Relaxed structures: NaPt2

In NaPt2, every Na atom was replaced by Li or La. Each began in the structure of NaPt2, and the atoms and the lattice relaxed within its symmetry.

NaPt2 (Fd-3m), relaxed in PBEsol (VASP):
{"group": "Fd-3m", "origin": 2, "cell": {"a": 7.476}, "sites": [["Na", "8b", 0.125, 0.125, 0.625], ["Pt", "16c", 0, 0, 0]]}

NaPt2 (Fd-3m), relaxed in LDA (GPAW):
{"group": "Fd-3m", "origin": 2, "cell": {"a": 7.401}, "sites": [["Na", "8b", 0.125, 0.125, 0.625], ["Pt", "16c", 0, 0, 0]]}

NaPt2 (Fd-3m), relaxed in WC (SIESTA):
{"group": "Fd-3m", "origin": 2, "cell": {"a": 7.497}, "sites": [["Na", "8b", 0.125, 0.125, 0.625], ["Pt", "16c", 0, 0, 0]]}

LiPt2 (Fd-3m), relaxed in PBEsol (VASP):
{"group": "Fd-3m", "origin": 2, "cell": {"a": 7.344}, "sites": [["Li", "8b", 0.125, 0.125, 0.625], ["Pt", "16c", 0, 0, 0]]}

LiPt2 (Fd-3m), relaxed in WC (SIESTA):
{"group": "Fd-3m", "origin": 2, "cell": {"a": 7.357}, "sites": [["Li", "8b", 0.125, 0.125, 0.625], ["Pt", "16c", 0, 0, 0]]}

LaPt2 (Fd-3m), relaxed in LDA (GPAW):
{"group": "Fd-3m", "origin": 2, "cell": {"a": 7.691}, "sites": [["La", "8b", 0.125, 0.125, 0.625], ["Pt", "16c", 0, 0, 0]]}

LaPt2 (Fd-3m), relaxed in WC (SIESTA):
{"group": "Fd-3m", "origin": 2, "cell": {"a": 7.77}, "sites": [["La", "8b", 0.125, 0.125, 0.625], ["Pt", "16c", 0, 0, 0]]}
